Relaxed structures: HfZrNb2O8

One point defect at a time was put into HfZrNb2O8: O vacancy (4-fold site); Hf-on-Nb antisite; Hf interstitial. The perfect cell has 24 atoms. Its lattice was held, and the atoms relaxed.

A neutral O vacancy (4-fold site) in HfZrNb2O8 (I-42m), 24-atom cell, relaxed in PBEsol (VASP):
23
Lattice="0 3.5507 5.0483 0 -3.5507 5.0483 7.1014 0 0" pbc="T T T"
O 5.35 0 1.657
Nb 1.782 -1.424 2.296
Nb 1.782 1.424 2.296
Nb 5.313 -1.756 2.63
Nb 5.313 1.756 2.63
O 3.582 -1.74 3.534
O 7.059 -1.739 3.505
O 3.582 1.74 3.534
O 7.059 1.739 3.505
O 1.791 0 3.869
O 5.307 0 4.124
Zr 0.067 0 5.082
Hf 3.468 0 5.094
O 0.047 -1.814 6.083
O 3.535 -1.788 6.11
O 0.047 1.814 6.083
O 3.535 1.788 6.11
O 1.784 0 6.431
O 5.333 0 6.691
O 1.757 0 9.127
O 5.331 0 9.107
Hf 0.04 0 10.068
Zr 3.479 0 10.072

A neutral Hf-on-Nb antisite in HfZrNb2O8 (I-42m), 24-atom cell, relaxed in PBEsol (VASP):
24
Lattice="0 3.5507 5.0483 0 -3.5507 5.0483 7.1014 0 0" pbc="T T T"
O 1.775 -0.037 1.524
O 5.325 0.056 1.5
Nb 1.775 1.775 2.531
Nb 5.326 1.775 2.534
O 3.589 1.775 3.521
O 7.063 1.775 3.521
O 0.053 -1.775 3.55
O 3.498 -1.776 3.55
O 5.312 -0.079 3.999
O 1.791 0.06 3.993
Hf 0 -3.539 5.049
Zr 3.547 -3.541 5.049
Zr 0.004 -0.01 5.049
Hf 3.55 -0.012 5.049
O 0.062 -1.79 6.113
O 3.489 -1.761 6.113
O 3.63 1.76 6.088
O 7.022 1.791 6.088
O 5.327 -0.056 6.548
O 1.775 0.037 6.573
Nb 1.775 1.775 7.564
Hf 5.326 1.775 7.565
O 1.76 -0.06 9.041
O 5.34 0.079 9.047

A neutral Hf interstitial in HfZrNb2O8 (I-42m), 24-atom cell, relaxed in PBEsol (VASP):
25
Lattice="0 3.5507 5.0483 0 -3.5507 5.0483 7.1014 0 0" pbc="T T T"
Hf 7.045 -0.102 0.24
O 1.738 -0.065 1.278
O 5.232 -0.072 1.257
Nb 1.789 1.612 2.519
Hf 5.091 1.569 2.52
O 7.042 1.753 3.746
O 7.033 -1.897 3.766
O 1.763 -0.061 3.775
O 5.201 -0.068 3.799
O 3.461 1.683 3.777
O 3.461 -1.735 3.96
Zr 7.044 -0.098 4.811
Hf 3.492 -0.048 5.183
O 3.467 1.791 6.145
O 3.464 -1.846 6.317
O 7.042 -1.819 6.348
O 1.698 -0.083 6.332
O 5.275 -0.084 6.333
O 7.038 1.67 6.324
Nb 7.054 -0.034 7.562
Nb 1.98 1.746 7.576
Nb 4.968 1.73 7.581
O 1.669 -0.08 8.823
O 5.305 -0.087 8.821
Zr 3.495 -0.052 9.94
